Relaxed structures: Hf2ZrTi3N6

The amount of Bi in Hf2ZrTi3N6 was varied, by putting it in place of one Ti atom (site 3 of 3) in cells of 36 and 24 atoms. In each cell the atoms and the lattice relaxed.

Hf2ZrTi3N6 (Cm), relaxed in r2SCAN:
{"group": "Cm", "cell": {"a": 13.617, "b": 3.125, "c": 6.24, "beta": 103.24}, "sites": [["Hf", "2a", 0.0035, 0, 0.5046], ["Hf", "2a", 0.3271, 0, 0.1629], ["N", "2a", 0.0006, 0.5, 0.2546], ["N", "2a", 0.1677, 0, 0.0839], ["N", "2a", 0.1679, 0, 0.5838], ["N", "2a", 0.3313, 0.5, 0.9109], ["N", "2a", 0.3327, 0.5, 0.4212], ["N", "2a", 0.4997, 0, 0.7454], ["Ti", "2a", 0.1704, 0.5, 0.3475], ["Ti", "2a", 0.1709, 0.5, 0.8229], ["Ti", "2a", 0.324, 0, 0.663], ["Zr", "2a", 0.0043, 0, 0.9992]]}

Hf2ZrTi3N6 (Cm), relaxed in r2SCAN+rVV10:
{"group": "Cm", "cell": {"a": 13.59, "b": 3.117, "c": 6.226, "beta": 103.24}, "sites": [["Hf", "2a", 0.1727, 0.5, 0.8368], ["Hf", "2a", 0.4964, 0.5, 0.4954], ["N", "2a", 0.0006, 0.5, 0.2548], ["N", "2a", 0.1672, 0, 0.5783], ["N", "2a", 0.1687, 0, 0.0895], ["N", "2a", 0.332, 0.5, 0.4161], ["N", "2a", 0.3324, 0.5, 0.9161], ["N", "2a", 0.4994, 0, 0.7453], ["Ti", "2a", 0.1757, 0.5, 0.337], ["Ti", "2a", 0.3293, 0, 0.1754], ["Ti", "2a", 0.3298, 0, 0.6542], ["Zr", "2a", 0.496, 0.5, 0.0009]]}

Hf2ZrTi3N6 (Cm), relaxed in HSE12s:
{"group": "Cm", "cell": {"a": 13.545, "b": 3.105, "c": 6.198, "beta": 103.21}, "sites": [["Hf", "2a", 0.0042, 0, 0.505], ["Hf", "2a", 0.327, 0, 0.163], ["N", "2a", 0.0007, 0.5, 0.2535], ["N", "2a", 0.1671, 0, 0.0836], ["N", "2a", 0.1683, 0, 0.584], ["N", "2a", 0.3316, 0.5, 0.9089], ["N", "2a", 0.3326, 0.5, 0.4234], ["N", "2a", 0.4995, 0, 0.7465], ["Ti", "2a", 0.1705, 0.5, 0.3465], ["Ti", "2a", 0.1712, 0.5, 0.8241], ["Ti", "2a", 0.3229, 0, 0.6624], ["Zr", "2a", 0.0043, 0, 0.9991]]}

Hf2ZrTi3N6 (Cm), relaxed in HSE06:
{"group": "Cm", "cell": {"a": 13.564, "b": 3.116, "c": 6.213, "beta": 103.24}, "sites": [["Hf", "2a", 0.1732, 0.5, 0.8376], ["Hf", "2a", 0.4964, 0.5, 0.4952], ["N", "2a", 0.0001, 0.5, 0.2531], ["N", "2a", 0.1676, 0, 0.5779], ["N", "2a", 0.1684, 0, 0.0901], ["N", "2a", 0.3321, 0.5, 0.4163], ["N", "2a", 0.3327, 0.5, 0.9164], ["N", "2a", 0.4992, 0, 0.7465], ["Ti", "2a", 0.1768, 0.5, 0.3371], ["Ti", "2a", 0.3286, 0, 0.1806], ["Ti", "2a", 0.3293, 0, 0.6486], ["Zr", "2a", 0.4955, 0.5, 0.0007]]}

Bi substituting for Ti (site 3 of 3) in Hf2ZrTi3N6 (Cm), 11.1% Bi, relaxed in r2SCAN:
36
Lattice="1.4537 3.1625 -6.1651 5.4407 1.5749 6.1593 6.8963 -4.7401 -0.0002" pbc="T T T"
Hf 5.733 0.031 -5.122
N 7.972 0.011 -4.594
Ti 3.299 1.53 -4.063
N 5.42 1.594 -3.599
Hf 7.735 -1.566 -3.056
Hf 7.642 1.578 -3.052
N 9.842 -1.566 -2.581
N 2.939 -0.017 -2.537
Ti 4.946 0.137 -2.084
Ti 4.95 3.029 -2.085
N 7.248 0 -1.59
N 7.42 -3.165 -1.544
Ti 2.629 1.627 -1.075
Ti 9.394 -0.079 -0.917
N 4.679 -1.485 -0.475
N 4.703 1.565 -0.523
N 11.564 -0.082 -0.448
Zr 6.993 -1.565 0.012
Zr 0.089 -0.018 0.022
Zr 6.958 1.577 -0.012
N 9.103 -1.625 0.548
N 2.211 0 0.52
N 9.107 1.619 0.487
Hf 11.187 -1.619 0.973
Hf 4.283 0.002 1.012
N 6.524 -0.009 1.576
N 6.523 3.153 1.575
Ti 8.7 -3.217 1.944
Ti 8.711 0.083 1.936
N 10.902 0.073 2.481
N 4.018 1.489 2.529
Hf 6.283 1.566 3.107
N 8.23 -1.582 3.562
Bi 10.395 -1.58 4.072
N 5.797 -0.004 4.573
Ti 7.935 0.05 5.238

Bi substituting for Ti (site 3 of 3) in Hf2ZrTi3N6 (Cm), 11.1% Bi, relaxed in PBEsol:
36
Lattice="1.443 3.1421 -6.1191 5.3949 1.5675 6.1134 6.8411 -4.7142 -0.0037" pbc="T T T"
Hf 5.694 0.035 -5.091
N 7.919 0.007 -4.566
Ti 3.271 1.54 -4.044
N 5.361 1.583 -3.562
Hf 7.671 -1.556 -3.041
Hf 7.566 1.567 -3.037
N 9.771 -1.568 -2.555
N 2.928 -0.008 -2.524
Ti 4.922 0.114 -2.066
Ti 4.929 3.03 -2.065
N 7.194 -0.004 -1.57
N 7.368 -3.148 -1.53
Ti 2.602 1.605 -1.047
Ti 9.328 -0.077 -0.935
N 4.627 -1.467 -0.497
N 11.459 -0.091 -0.462
N 4.661 1.557 -0.536
Zr 6.925 -1.558 0.013
Zr 0.074 -0.019 0.021
Zr 6.887 1.568 -0.018
N 9.025 -1.606 0.531
N 2.188 0.001 0.514
N 9.022 1.597 0.487
Hf 11.102 -1.617 0.972
Hf 4.26 0.002 1.006
N 6.482 -0.006 1.558
N 6.48 3.133 1.56
Ti 8.627 -3.194 1.94
Ti 8.638 0.069 1.935
N 10.8 0.079 2.469
N 3.962 1.47 2.525
Hf 6.233 1.554 3.081
N 8.172 -1.573 3.537
Bi 10.339 -1.571 4.046
N 5.748 -0.001 4.545
Ti 7.871 0.045 5.184

Bi substituting for Ti (site 3 of 3) in Hf2ZrTi3N6 (Cm), 11.1% Bi, relaxed in r2SCAN+rVV10:
36
Lattice="1.4502 3.1563 -6.1507 5.4262 1.5716 6.1445 6.8783 -4.7306 -0.0005" pbc="T T T"
Hf 5.721 0.031 -5.114
N 7.952 0.012 -4.583
Ti 3.289 1.527 -4.057
N 5.404 1.591 -3.59
Hf 7.712 -1.562 -3.05
Hf 7.618 1.575 -3.048
N 9.818 -1.563 -2.576
N 2.933 -0.018 -2.531
Ti 4.941 0.132 -2.077
Ti 4.943 3.03 -2.076
N 7.226 0 -1.586
N 7.4 -3.159 -1.541
Ti 2.624 1.619 -1.074
Ti 9.37 -0.075 -0.919
N 4.666 -1.481 -0.478
N 11.534 -0.084 -0.452
N 4.691 1.562 -0.522
Zr 6.973 -1.563 0.011
Zr 0.086 -0.016 0.022
Zr 6.937 1.573 -0.014
N 9.079 -1.621 0.547
N 2.205 0 0.518
N 9.082 1.616 0.485
Hf 11.16 -1.618 0.971
Hf 4.273 0.002 1.011
N 6.508 -0.008 1.572
N 6.506 3.147 1.571
Ti 8.676 -3.212 1.946
Ti 8.688 0.085 1.938
N 10.872 0.074 2.477
N 4.006 1.484 2.527
Hf 6.264 1.563 3.099
N 8.21 -1.579 3.557
Bi 10.373 -1.577 4.062
N 5.779 -0.004 4.562
Ti 7.915 0.049 5.219

Bi substituting for Ti (site 3 of 3) in Hf2ZrTi3N6 (Cm), 11.1% Bi, relaxed in HSE12s:
36
Lattice="1.4499 3.1399 -6.1437 5.4019 1.5648 6.1328 6.8655 -4.7246 -0.0127" pbc="T T T"
Hf 5.732 -0.003 -5.144
N 7.927 0.002 -4.582
Ti 3.281 1.44 -4.143
N 5.38 1.57 -3.589
Hf 7.623 1.535 -3.075
Hf 7.695 -1.565 -3.04
N 9.809 -1.585 -2.595
N 2.934 -0.031 -2.54
Ti 4.917 0.187 -2.051
Ti 4.92 3.008 -2.058
N 7.188 -0.008 -1.594
N 7.385 -3.159 -1.548
Ti 2.657 1.555 -1.174
Ti 9.312 0.006 -0.868
N 4.643 -1.496 -0.494
N 11.519 -0.08 -0.469
N 4.68 1.543 -0.515
Zr 6.973 -1.586 -0.01
Zr 6.912 1.542 -0.032
Zr 0.092 0.031 0.056
N 2.203 -0.029 0.467
N 9.049 1.595 0.478
N 9.043 -1.613 0.559
Hf 11.124 -1.642 0.908
Hf 4.24 -0.005 1.016
N 6.513 -0.011 1.564
N 6.488 3.13 1.558
Ti 8.653 -3.255 1.936
Ti 8.673 0.197 1.978
N 10.817 0.067 2.451
N 4.024 1.468 2.513
Hf 6.221 1.566 3.107
N 8.165 -1.518 3.641
Bi 10.337 -1.592 4.004
N 5.759 -0.01 4.571
Ti 7.885 -0.032 5.23

Bi substituting for Ti (site 3 of 3) in Hf2ZrTi3N6 (Cm), 11.1% Bi, relaxed in HSE06:
36
Lattice="1.4518 3.1484 -6.1577 5.4163 1.5688 6.1483 6.8779 -4.7314 -0.0088" pbc="T T T"
Hf 5.744 0 -5.148
N 7.946 0.004 -4.586
Ti 3.288 1.449 -4.156
N 5.389 1.581 -3.598
Hf 7.639 1.548 -3.075
Hf 7.714 -1.564 -3.041
N 9.825 -1.581 -2.6
N 2.936 -0.029 -2.544
Ti 4.933 0.185 -2.056
Ti 4.919 3.01 -2.058
N 7.397 -3.163 -1.552
N 7.203 -0.004 -1.595
Ti 2.667 1.561 -1.179
Ti 9.332 -0.001 -0.871
N 4.659 -1.5 -0.483
N 11.543 -0.078 -0.466
N 4.69 1.551 -0.512
Zr 6.989 -1.588 -0.003
Zr 0.09 0.026 0.045
Zr 6.928 1.545 -0.028
N 2.205 -0.018 0.484
N 9.072 1.598 0.482
N 9.064 -1.612 0.561
Hf 11.145 -1.639 0.921
Hf 4.255 0 1.011
N 6.522 -0.008 1.571
N 6.503 3.14 1.562
Ti 8.675 -3.257 1.926
Ti 8.69 0.204 1.987
N 10.85 0.071 2.459
N 4.029 1.473 2.522
Hf 6.232 1.569 3.112
N 8.182 -1.54 3.634
Bi 10.354 -1.583 4.022
N 5.777 -0.01 4.582
Ti 7.895 -0.015 5.271

Bi substituting for Ti (site 3 of 3) in Hf2ZrTi3N6 (Cm), 16.7% Bi, relaxed in r2SCAN:
24
Lattice="0.0096 -6.3775 0.0014 -1.4638 3.1896 6.1684 -6.9408 -1.584 -0.0027" pbc="T T T"
Zr -6.827 -4.741 0.013
Zr -6.846 -1.612 0.026
N -4.692 -4.801 0.471
N -4.721 -1.574 0.563
Hf -2.63 -4.767 1.003
Hf -2.626 -1.595 1.028
N -0.371 -4.785 1.564
N -0.399 -1.591 1.593
Ti -5.127 -3.206 1.919
Ti -5.103 -6.297 2.005
N -2.901 -3.299 2.521
N -2.932 0.111 2.527
Hf -7.528 -4.788 3.115
Hf -7.605 -1.56 3.104
N -5.443 -4.759 3.603
N -5.568 -1.539 3.554
Ti -3.464 -4.806 4.08
Bi -3.396 -1.627 4.092
N -7.861 -3.175 4.617
N -8.025 0.015 4.582
Ti -5.848 -3.289 5.242
Ti -5.865 0.062 5.219
N -3.677 -3.302 5.709
N -3.696 0.116 5.682

Bi substituting for Ti (site 3 of 3) in Hf2ZrTi3N6 (Cm), 16.7% Bi, relaxed in PBEsol:
24
Lattice="0.0076 -6.3413 0.0031 -1.4514 3.1694 6.1282 -6.8831 -1.5771 -0.0013" pbc="T T T"
Zr -6.788 -4.722 0.012
Zr -6.802 -1.603 0.025
N -4.664 -4.76 0.472
N -4.688 -1.575 0.557
Hf -2.598 -4.745 0.989
Hf -2.6 -1.589 1.033
N -7.242 -6.334 1.553
N -0.377 -1.585 1.577
Ti -5.085 -3.201 1.934
Ti -5.064 -6.277 1.982
N -2.891 -3.288 2.512
N -2.925 0.115 2.514
Hf -7.476 -4.764 3.095
Hf -7.552 -1.554 3.079
N -5.517 -1.543 3.533
N -5.392 -4.74 3.583
Ti -3.42 -4.771 4.062
Bi -3.347 -1.61 4.071
N -7.794 -3.161 4.596
N -7.96 0.011 4.561
Ti -5.795 -3.257 5.208
Ti -5.814 0.069 5.178
N -3.673 0.118 5.639
N -3.653 -3.292 5.664

Bi substituting for Ti (site 3 of 3) in Hf2ZrTi3N6 (Cm), 16.7% Bi, relaxed in r2SCAN+rVV10:
24
Lattice="0.0096 -6.3649 0.0011 -1.4601 3.1835 6.1546 -6.9207 -1.5808 -0.0022" pbc="T T T"
Zr -6.812 -4.732 0.013
Zr -6.83 -1.608 0.025
N -4.679 -4.791 0.47
N -4.708 -1.57 0.563
Hf -2.62 -4.757 0.997
Hf -2.618 -1.592 1.03
N -0.369 -4.775 1.56
N -0.397 -1.589 1.59
Ti -5.112 -3.201 1.919
Ti -5.089 -6.286 2.001
N -2.893 -3.294 2.518
N -2.925 0.111 2.522
Hf -7.511 -4.778 3.108
Hf -7.588 -1.558 3.096
N -5.551 -1.538 3.547
N -5.425 -4.75 3.595
Ti -3.445 -4.794 4.072
Bi -3.383 -1.622 4.084
N -7.84 -3.168 4.607
N -1.086 1.596 4.573
Ti -5.828 -3.28 5.228
Ti -5.849 0.063 5.206
N -3.667 -3.295 5.695
N -3.686 0.117 5.668

Bi substituting for Ti (site 3 of 3) in Hf2ZrTi3N6 (Cm), 16.7% Bi, relaxed in HSE12s:
24
Lattice="0.0374 -6.3795 0.0148 -1.4682 3.1841 6.1383 -6.8882 -1.5541 0.0008" pbc="T T T"
Zr -6.74 -4.675 0.031
Zr -6.795 -1.555 0.031
N -4.652 -4.85 0.478
N -4.693 -1.613 0.571
Hf -2.626 -4.728 0.989
Hf -2.601 -1.567 1.029
N -7.216 -6.338 1.559
N -0.414 -1.585 1.584
Ti -5.093 -3.173 1.889
Ti -5.049 -6.223 2.232
N -2.823 -3.311 2.508
N -2.936 0.12 2.528
Hf -7.475 -4.784 3.11
Hf -7.558 -1.553 3.093
N -5.526 -1.417 3.53
N -5.39 -4.63 3.581
Bi -3.363 -1.722 4.074
Ti -3.49 1.492 4.064
N -7.785 -3.135 4.615
N -7.957 0.045 4.589
Ti -5.744 0.125 5.016
Ti -5.804 -3.38 5.241
N -3.679 0.104 5.65
N -3.635 -3.299 5.714

Bi substituting for Ti (site 3 of 3) in Hf2ZrTi3N6 (Cm), 16.7% Bi, relaxed in HSE06:
24
Lattice="0.0348 -6.3852 0.0138 -1.4701 3.1873 6.1551 -6.9049 -1.5584 0.0003" pbc="T T T"
Zr -6.756 -4.686 0.032
Zr -6.814 -1.57 0.033
N -4.666 -4.844 0.484
N -4.7 -1.603 0.563
Hf -2.642 -4.739 0.993
Hf -2.599 -1.58 1.032
N -7.23 -6.348 1.565
N -0.419 -1.589 1.589
Ti -5.116 -3.159 1.89
Ti -5.068 -6.225 2.245
N -2.832 -3.31 2.509
N -2.949 0.118 2.531
Hf -7.495 -4.787 3.118
Hf -7.572 -1.554 3.097
N -5.533 -1.431 3.539
N -5.407 -4.646 3.582
Bi -3.358 -1.712 4.085
Ti -3.501 1.501 4.091
N -7.8 -3.142 4.625
N -7.979 0.04 4.597
Ti -5.76 0.125 5.03
Ti -5.809 -3.402 5.237
N -3.651 -3.3 5.73
N -3.69 0.096 5.67
